Computed properties of PrFe2GaBi (I4mm)

PrFe2GaBi was built from PrFe2GaSb (I4mm; itself made from PrFe2Ge2 by substitution) by replacing Sb by Bi.

How was it computed?
VASP relaxed the cell in LDA, with PBE PAW potentials (Fe, Ga_d, Pr_3, Bi_d), a 450 eV cutoff, Gaussian smearing of 0.1 eV. That geometry also served for SCAN (VASP).

Computing times, on virtual CPUs of a shared server
Method | k-points | One run
LDA (VASP) | 10×10×10 | 3.7 min on 2 CPUs
SCAN (VASP) | 10×10×10 | 8.5 min on 4 CPUs
One run is the wall time to compute the 5-atom cell from scratch, at fixed geometry with those k-points, plus any analysis of its bands, orbitals and charges, which differs between methods.

A machine-learned potential finds that this structure, once disturbed, distorts and gains at least 46 meV per atom. LDA: The 4f electrons are frozen in the core as in Pr3+, so there are no 4f levels or moments. SCAN: The 4f electrons are frozen in the core as in Pr3+, so there are no 4f levels or moments. The density of states is a broadened average over interpolated bands, and can be 20% or more from the value at the Fermi level itself. Bulk PrFe2GaBi was computed with parallel spins. At its relaxed geometry under LDA, the lower of two antiparallel starts ends within 15 meV per magnetic atom, so the true order is left open.

Where are the atoms?
{"space_group": "I4mm (No. 107)", "abc_angstrom": [4.127, 4.127, 10.86], "angles": [90, 90, 90], "sites": [["Fe", "4b", 0, 0.5, 0.2654], ["Ga", "2a", 0, 0, 0.3633], ["Bi", "2a", 0, 0, 0.6285], ["Pr", "2a", 0, 0, 0.9774]]}

What does the calculation predict?
Property | Method and value
Formation energy (eV/atom) | LDA gives −0.163
Spin moment per atom (μB) | LDA gives 0.31, SCAN gives 0.99
Volume per atom (Å³) | LDA gives 18.50
Density of states at E_F (states/eV per atom) | LDA gives 1.11, SCAN gives 0.51

It has no band gap in LDA, and the states at the Fermi level are mainly Fe d. The machine-learned potential MACE-MPA-0 has no result, as it relaxes the parent to another structure.